Computed properties of TaCrAlC (P-3m1)

The starting structure is that of TiTaAlC (P-3m1), with Ti replaced by Cr.

VASP relaxed the cell in r2SCAN, with PBE PAW potentials (C, Al, Cr, Ta_pv), a 520 eV cutoff, Gaussian smearing of 0.1 eV. That geometry also served for LDA (ABINIT). A copy was also relaxed with PBEsol (VASP) and the machine-learned potential PET-OMat-S.

Computing times, on virtual CPUs of a shared AMD EPYC server
Method | k-points | One run
r2SCAN (VASP) | 15×15×3 | not given
r2SCAN (GPAW) | 15×15×3 | 4 min on 8 CPUs
PBEsol (VASP) | 15×15×3 | not given
LDA (ABINIT) | 15×15×3 | not given
MS2 (GPAW) | 15×15×3 | 3.5 min on 8 CPUs
PET-OMat-S | n/a | under 1 s on 1 CPU
One run is the wall time to compute the 8-atom cell from scratch, at fixed geometry with those k-points, plus any analysis of its bands, orbitals and charges, which differs between methods.

The properties listed below are for a state with no moment on Cr. The formation energy's elemental references include diamond-cubic C. The density of states is a broadened average over interpolated bands, and can be 20% or more from the value at the Fermi level itself. The k-mesh alone can make changes of about 3% in the density of states, so its trend here is hardly resolved. A review of the runs doubts the density of states, as the average over energy may be far from the value at the Fermi level itself, and can even change the other way.

Formation energy (eV/atom): r2SCAN gives −0.291, PBEsol gives −0.353, PET-OMat-S gives −0.339
Bulk modulus (GPa): PET-OMat-S gives 171
Density of states within 0.4 eV of E_F (states/eV per atom): r2SCAN gives 0.50, PBEsol gives 0.60, LDA gives 0.61

At 0 K, PBEsol finds no imaginary vibration at the zone centre.

The crystal is trigonal (P-3m1). Its primitive cell in fractional coordinates:
a, b, c = 2.979, 2.979, 13.202 Å; α, β, γ = 90°, 90°, 120°
C 0 0 0.5
C 0 0 0
Al 0.3333 0.6667 0.7716
Al 0.6667 0.3333 0.2284
Cr 0.6667 0.3333 0.9231
Cr 0.3333 0.6667 0.0769
Ta 0.3333 0.6667 0.4015
Ta 0.6667 0.3333 0.5985